Relaxed structures: CaTiO2Te

Films of CaTiO2Te with (11-20) faces were cut to different thicknesses. Each has the bulk's composition, and bare surfaces. Indices refer to the conventional cell of the ordered crystal (P3m1). The in-plane lattice was held at the bulk's, and all atoms relaxed.

The (11-20) surface of CaTiO2Te (P3m1), 3.7 Å film, relaxed in PBE:
10
Lattice="7.2222 0 0 0 6.3398 0 0 0 14.8301" pbc="T T F"
Te 6.532 2.65 5.775
Ca 2.399 5.53 6.331
O 4.724 5.52 6.373
O 3.087 1.139 6.867
Ti 4.925 1.01 7.172
Ti 4.925 4.18 7.658
O 3.087 4.309 7.963
O 4.724 2.35 8.457
Ca 2.399 2.36 8.499
Te 6.532 5.82 9.055

The (11-20) surface of CaTiO2Te (P3m1), 5.5 Å film, relaxed in PBE:
15
Lattice="7.2222 0 0 0 6.3398 0 0 0 16.6602" pbc="T T F"
Te 6.584 2.986 6.012
O 3.103 1.191 6.238
Ca 2.444 5.333 6.421
Ti 4.797 1.054 6.739
O 4.67 5.526 6.879
O 4.507 2.003 8.33
Ca 1.995 2.127 8.33
O 3.023 4.126 8.33
Ti 4.898 4.23 8.33
Te 0.159 6.051 8.33
O 4.67 5.526 9.781
Ti 4.797 1.054 9.921
Ca 2.444 5.333 10.239
O 3.103 1.191 10.422
Te 6.584 2.986 10.649

The (11-20) surface of CaTiO2Te (P3m1), 7.3 Å film, relaxed in PBE:
20
Lattice="7.2222 0 0 0 6.3398 0 0 0 18.4904" pbc="T T F"
Te 6.304 3.003 5.82
Ca 2.447 5.422 6.315
O 3.154 1.201 6.493
O 4.656 5.516 6.766
Ti 4.896 1.114 6.999
O 2.981 4.131 8.108
Ti 4.834 4.259 8.089
Te 0.022 6.141 8.108
Ca 2.162 2.058 8.336
O 4.654 2.023 8.625
O 4.654 5.193 9.865
Ca 2.162 5.228 10.154
O 2.981 0.961 10.383
Ti 4.834 1.089 10.401
Te 0.022 2.971 10.382
Ti 4.896 4.284 11.491
O 4.656 2.346 11.724
O 3.154 4.371 11.998
Ca 2.447 2.253 12.175
Te 6.304 6.173 12.67
